Relaxed structures: NbB2

In NbB2, every Nb atom was replaced by Cr or Mn. Each began in the structure of NbB2, and the atoms and the lattice relaxed within its symmetry.

NbB2 (P6/mmm), relaxed in TPSS (VASP):
{"group": "P6/mmm", "cell": {"a": 3.112, "c": 3.329}, "sites": [["B", "2d", "1/3", "2/3", 0.5], ["Nb", "1a", 0, 0, 0]]}

NbB2 (P6/mmm), relaxed in MS-PBEl (VASP):
{"group": "P6/mmm", "cell": {"a": 3.097, "c": 3.331}, "sites": [["B", "2d", "1/3", "2/3", 0.5], ["Nb", "1a", 0, 0, 0]]}

CrB2 (P6/mmm), spin-polarized, relaxed in r2SCAN (VASP):
{"group": "P6/mmm", "cell": {"a": 2.984, "c": 3.061}, "sites": [["B", "2d", "1/3", "2/3", 0.5], ["Cr", "1a", 0, 0, 0]]}

CrB2 (P6/mmm), spin-polarized, relaxed in TPSS (VASP) (doubtful):
{"group": "P6/mmm", "cell": {"a": 2.962, "c": 3.006}, "sites": [["B", "2d", "1/3", "2/3", 0.5], ["Cr", "1a", 0, 0, 0]]}

CrB2 (P6/mmm), spin-polarized, relaxed in MS-PBEl (VASP):
{"group": "P6/mmm", "cell": {"a": 2.986, "c": 3.064}, "sites": [["B", "2d", "1/3", "2/3", 0.5], ["Cr", "1a", 0, 0, 0]]}

MnB2 (P6/mmm), spin-polarized, not the ground state, relaxed in r2SCAN (VASP) (doubtful):
{"group": "P6/mmm", "cell": {"a": 2.99, "c": 3.1}, "sites": [["B", "2d", "1/3", "2/3", 0.5], ["Mn", "1a", 0, 0, 0]]}

MnB2 (P6/mmm), spin-polarized, not the ground state, relaxed in TPSS (VASP):
{"group": "P6/mmm", "cell": {"a": 2.977, "c": 2.901}, "sites": [["B", "2d", "1/3", "2/3", 0.5], ["Mn", "1a", 0, 0, 0]]}

MnB2 (P6/mmm), spin-polarized, not the ground state, relaxed in MS-PBEl (VASP):
{"group": "P6/mmm", "cell": {"a": 2.977, "c": 2.951}, "sites": [["B", "2d", "1/3", "2/3", 0.5], ["Mn", "1a", 0, 0, 0]]}

MnB2 (P6/mmm), held on the lattice of NbB2, spin-polarized, relaxed in r2SCAN (VASP):
{"group": "P6/mmm", "cell": {"a": 3.103, "c": 3.32}, "sites": [["B", "2d", "1/3", "2/3", 0.5], ["Mn", "1a", 0, 0, 0]]}

MnB2 (P6/mmm), held on the lattice of NbB2, spin-polarized, relaxed in PBEsol (VASP):
{"group": "P6/mmm", "cell": {"a": 3.096, "c": 3.286}, "sites": [["B", "2d", "1/3", "2/3", 0.5], ["Mn", "1a", 0, 0, 0]]}

MnB2 (P6/mmm), held on the lattice of NbB2, spin-polarized, relaxed in LDA (GPAW):
{"group": "P6/mmm", "cell": {"a": 3.071, "c": 3.266}, "sites": [["B", "2d", "1/3", "2/3", 0.5], ["Mn", "1a", 0, 0, 0]]}

MnB2 (P6/mmm), held on the lattice of NbB2, spin-polarized, relaxed in TPSS (VASP):
{"group": "P6/mmm", "cell": {"a": 3.112, "c": 3.329}, "sites": [["B", "2d", "1/3", "2/3", 0.5], ["Mn", "1a", 0, 0, 0]]}

MnB2 (P6/mmm), held on the lattice of NbB2, spin-polarized, relaxed in MS-PBEl (VASP):
{"group": "P6/mmm", "cell": {"a": 3.097, "c": 3.331}, "sites": [["B", "2d", "1/3", "2/3", 0.5], ["Mn", "1a", 0, 0, 0]]}
